Relaxed structures: GaIn3O6

A uniaxial stress strained GaIn3O6 along [100]. Positive strain is tensile. Indices refer to the conventional cell of the ordered crystal (Pm). On the hexagonal axes of the simpler crystal in which In and Ga aren't told apart, [100] is of the type <10-10>. The atoms and the rest of the lattice relaxed, so that the only stress is the imposed one.

GaIn3O6 (Pm), +1% uniaxial strain along [100], relaxed in PBEsol (VASP):
{"group": "Pm", "cell": {"a": 5.972, "b": 3.383, "c": 6.506, "beta": 107.83}, "sites": [["Ga", "1a", 0.3072, 0, 0.9192], ["In", "1a", 0.8123, 0, 0.4333], ["In", "1b", 0.3073, 0.5, 0.4187], ["In", "1b", 0.8025, 0.5, 0.9232], ["O", "1a", 0.2031, 0, 0.588], ["O", "1a", 0.4167, 0, 0.2432], ["O", "1a", 0.9906, 0, 0.9018], ["O", "1b", 0.4495, 0.5, 0.9121], ["O", "1b", 0.6864, 0.5, 0.5789], ["O", "1b", 0.9185, 0.5, 0.2636]]}

GaIn3O6 (Pm), +2% uniaxial strain along [100], relaxed in PBEsol (VASP):
{"group": "Pm", "cell": {"a": 6.031, "b": 3.367, "c": 6.498, "beta": 108.04}, "sites": [["Ga", "1a", 0.3077, 0, 0.9193], ["In", "1a", 0.812, 0, 0.434], ["In", "1b", 0.3066, 0.5, 0.4191], ["In", "1b", 0.8033, 0.5, 0.9233], ["O", "1a", 0.2018, 0, 0.5877], ["O", "1a", 0.4151, 0, 0.2434], ["O", "1a", 0.9925, 0, 0.9006], ["O", "1b", 0.4524, 0.5, 0.9121], ["O", "1b", 0.6848, 0.5, 0.5785], ["O", "1b", 0.9178, 0.5, 0.264]]}

GaIn3O6 (Pm), +3% uniaxial strain along [100], relaxed in PBEsol (VASP):
{"group": "Pm", "cell": {"a": 6.09, "b": 3.352, "c": 6.488, "beta": 108.23}, "sites": [["Ga", "1a", 0.3082, 0, 0.9194], ["In", "1a", 0.8123, 0, 0.4351], ["In", "1b", 0.3063, 0.5, 0.4194], ["In", "1b", 0.8038, 0.5, 0.9234], ["O", "1a", 0.2009, 0, 0.5875], ["O", "1a", 0.4132, 0, 0.2435], ["O", "1a", 0.9939, 0, 0.899], ["O", "1b", 0.455, 0.5, 0.912], ["O", "1b", 0.6834, 0.5, 0.578], ["O", "1b", 0.9171, 0.5, 0.2646]]}

GaIn3O6 (Pm), +3% uniaxial strain along [100], other dimensions held, relaxed in PBEsol (VASP):
{"group": "Pm", "cell": {"a": 6.09, "b": 3.401, "c": 6.53, "beta": 108.11}, "sites": [["Ga", "1a", 0.3075, 0, 0.9197], ["In", "1a", 0.8123, 0, 0.434], ["In", "1b", 0.3071, 0.5, 0.4201], ["In", "1b", 0.8037, 0.5, 0.923], ["O", "1a", 0.2018, 0, 0.5873], ["O", "1a", 0.4142, 0, 0.2439], ["O", "1a", 0.9921, 0, 0.9003], ["O", "1b", 0.4524, 0.5, 0.9116], ["O", "1b", 0.6852, 0.5, 0.5777], ["O", "1b", 0.9177, 0.5, 0.2644]]}
